Relaxed structures: ScTaRu2Si2

One point defect at a time was put into ScTaRu2Si2: Ta-on-Ru antisite (site 1 of 2); Ru-on-Ta antisite. The perfect cell has 24 atoms. Its lattice was held, and the atoms relaxed.

A neutral Ta-on-Ru antisite (site 1 of 2) in ScTaRu2Si2 (Pmn21), 24-atom cell, relaxed in PBE (VASP):
24
Lattice="-4.0102 6.3042 0 -4.0102 -6.3042 0 4.0102 0 7.2965" pbc="T T T"
Ru -2.005 0.488 0.315
Ru -6.015 0.514 0.411
Si -2.005 -3.358 0.744
Si -2.005 2.811 1
Sc -4.073 -1.453 1.3
Sc -3.948 4.852 1.3
Ta -4.171 1.74 2.363
Ta 0.161 1.74 2.363
Si -2.005 0.119 2.659
Si -6.015 -0.175 2.809
Ta -2.005 -2.412 3.227
Ru -2.005 3.71 3.219
Ru -3.962 -0.59 4.046
Ru -0.048 -0.59 4.046
Si 0.042 -2.975 4.614
Si -0.042 3.329 4.614
Sc -2.005 -4.788 4.994
Sc -2.005 1.456 5.028
Ta 2.005 -1.603 5.902
Ta -2.005 -1.826 6.104
Si -3.985 0.131 6.359
Si -0.025 0.131 6.359
Ru -0.048 -3.777 6.891
Ru 0.048 2.527 6.891

A neutral Ru-on-Ta antisite in ScTaRu2Si2 (Pmn21), 24-atom cell, relaxed in PBE (VASP):
24
Lattice="-4.0102 6.3042 0 -4.0102 -6.3042 0 4.0102 0 7.2965" pbc="T T T"
Ru -2.005 0.482 0.336
Ru -6.015 0.637 0.595
Si -2.005 2.915 0.718
Si -2.005 -3.301 0.904
Sc -4.089 -1.508 1.345
Sc -3.931 4.796 1.345
Ta -4.012 1.676 2.292
Ta 0.002 1.676 2.292
Si -2.005 -0.151 2.684
Si -6.015 -0.194 2.863
Ru -2.005 3.669 3.162
Ru -2.005 -2.542 3.254
Ru -3.966 -0.511 4.043
Ru -0.044 -0.511 4.043
Si -0.025 -2.86 4.569
Si 0.025 3.444 4.569
Sc -2.005 1.458 4.989
Sc -2.005 -4.744 5.083
Ta 2.005 -1.676 5.934
Ru -2.005 -1.681 6.045
Si -3.908 0.084 6.414
Si -0.103 0.084 6.414
Ru 0.059 -3.774 6.832
Ru -0.059 2.53 6.832
